Relaxed structures: NiAs2

A uniaxial stress strained NiAs2 along [110]. Positive strain is tensile. The atoms and the rest of the lattice relaxed, so that the only stress is the imposed one.

NiAs2 (Fm-3m), +0.5% uniaxial strain along [110], relaxed in PBEsol (VASP):
{"group": "Immm", "cell": {"a": 4.078, "b": 4.109, "c": 5.774}, "sites": [["As", "4j", 0, 0.5, 0.2497], ["Ni", "2a", 0, 0, 0]]}

NiAs2 (Fm-3m), +1% uniaxial strain along [110], relaxed in PBEsol (VASP):
{"group": "Immm", "cell": {"a": 4.068, "b": 4.129, "c": 5.766}, "sites": [["As", "4j", 0, 0.5, 0.2494], ["Ni", "2a", 0, 0, 0]]}

NiAs2 (Fm-3m), +1.5% uniaxial strain along [110], relaxed in PBEsol (VASP):
{"group": "Immm", "cell": {"a": 4.059, "b": 4.15, "c": 5.758}, "sites": [["As", "4j", 0, 0.5, 0.2491], ["Ni", "2a", 0, 0, 0]]}

NiAs2 (Fm-3m), +1.5% uniaxial strain along [110], other dimensions held, relaxed in PBEsol (VASP):
{"group": "Immm", "cell": {"a": 4.088, "b": 4.15, "c": 5.782}, "sites": [["As", "4j", 0, 0.5, 0.2494], ["Ni", "2a", 0, 0, 0]]}
